Relaxed structures: K4IClBr2

Biaxial strain was applied to K4IClBr2 in the (001) plane. Positive strain is tensile. The atoms and the rest of the lattice relaxed, so that the only stress is the imposed one.

K4IClBr2 (I-4), +0.75% biaxial strain in the (001) plane, relaxed in PBEsol:
{"group": "I-4", "cell": {"a": 7.504, "c": 13.999}, "sites": [["Br", "2a", 0, 0, 0], ["Br", "2c", 0, 0.5, 0.25], ["Cl", "2b", 0, 0, 0.5], ["I", "2d", 0, 0.5, 0.75], ["K", "8g", 0.2283, 0.2543, 0.3855]]}

K4IClBr2 (I-4), +1.5% biaxial strain in the (001) plane, relaxed in PBEsol:
{"group": "I-4", "cell": {"a": 7.56, "c": 13.739}, "sites": [["Br", "2a", 0, 0, 0], ["Br", "2c", 0, 0.5, 0.25], ["Cl", "2b", 0, 0, 0.5], ["I", "2d", 0, 0.5, 0.75], ["K", "8g", 0.2284, 0.2543, 0.3859]]}

K4IClBr2 (I-4), +2.25% biaxial strain in the (001) plane, relaxed in PBEsol (doubtful):
{"group": "I-4", "cell": {"a": 7.615, "c": 13.46}, "sites": [["Br", "2a", 0, 0, 0], ["Br", "2c", 0, 0.5, 0.25], ["Cl", "2b", 0, 0, 0.5], ["I", "2d", 0, 0.5, 0.75], ["K", "8g", 0.2286, 0.2544, 0.3865]]}

K4IClBr2 (I-4), +2.25% biaxial strain in the (001) plane, other dimensions held, relaxed in PBEsol:
{"group": "I-4", "cell": {"a": 7.615, "c": 14.255}, "sites": [["Br", "2a", 0, 0, 0], ["Br", "2c", 0, 0.5, 0.25], ["Cl", "2b", 0, 0, 0.5], ["I", "2d", 0, 0.5, 0.75], ["K", "8g", 0.2284, 0.2541, 0.3851]]}
